Relaxed structures: Nb2WTiO8

In Nb2WTiO8, every Nb atom was replaced by V or Ta. Each began in the structure of Nb2WTiO8, and the atoms and the lattice relaxed within its symmetry.

Nb2WTiO8 (Pm), unstable to distortion according to a learned potential, relaxed in PBE (VASP):
{"group": "Pm", "cell": {"a": 4.881, "b": 2.899, "c": 9.771, "beta": 90.94}, "sites": [["Nb", "1a", 0.0005, 0, 0.5009], ["Nb", "1b", 0.4948, 0.5, 0.2439], ["O", "1a", 0.2844, 0, 0.3498], ["O", "1a", 0.2982, 0, 0.8577], ["O", "1a", 0.699, 0, 0.1407], ["O", "1a", 0.7182, 0, 0.6515], ["O", "1b", 0.1882, 0.5, 0.0967], ["O", "1b", 0.2278, 0.5, 0.6095], ["O", "1b", 0.7791, 0.5, 0.3939], ["O", "1b", 0.8053, 0.5, 0.8985], ["Ti", "1a", 0.9991, 0, 0.0002], ["W", "1b", 0.5054, 0.5, 0.7569]]}

V2WTiO8 (Pm), spin-polarized, relaxed in PBE (VASP):
{"group": "Pm", "cell": {"a": 4.686, "b": 2.918, "c": 9.389, "beta": 91.01}, "sites": [["O", "1a", 0.2951, 0, 0.8506], ["O", "1a", 0.3026, 0, 0.3492], ["O", "1a", 0.6896, 0, 0.1511], ["O", "1a", 0.718, 0, 0.6479], ["O", "1b", 0.1863, 0.5, 0.0992], ["O", "1b", 0.2178, 0.5, 0.5993], ["O", "1b", 0.7919, 0.5, 0.8984], ["O", "1b", 0.804, 0.5, 0.3979], ["Ti", "1a", 0.9849, 0, 0.0174], ["V", "1a", 0.0071, 0, 0.4849], ["V", "1b", 0.5032, 0.5, 0.2578], ["W", "1b", 0.4994, 0.5, 0.7463]]}

V2WTiO8 (Pm), held on the lattice of Nb2WTiO8, spin-polarized, relaxed in PBE (VASP):
{"group": "Pm", "cell": {"a": 4.881, "b": 2.899, "c": 9.771, "beta": 90.94}, "sites": [["O", "1a", 0.3004, 0, 0.8397], ["O", "1a", 0.3173, 0, 0.3531], ["O", "1a", 0.682, 0, 0.1547], ["O", "1a", 0.7147, 0, 0.649], ["O", "1b", 0.1563, 0.5, 0.0896], ["O", "1b", 0.2276, 0.5, 0.5986], ["O", "1b", 0.7752, 0.5, 0.8957], ["O", "1b", 0.8178, 0.5, 0.3993], ["Ti", "1a", 0.957, 0, 0.0194], ["V", "1a", 0.0253, 0, 0.4867], ["V", "1b", 0.5249, 0.5, 0.2707], ["W", "1b", 0.5016, 0.5, 0.7436]]}
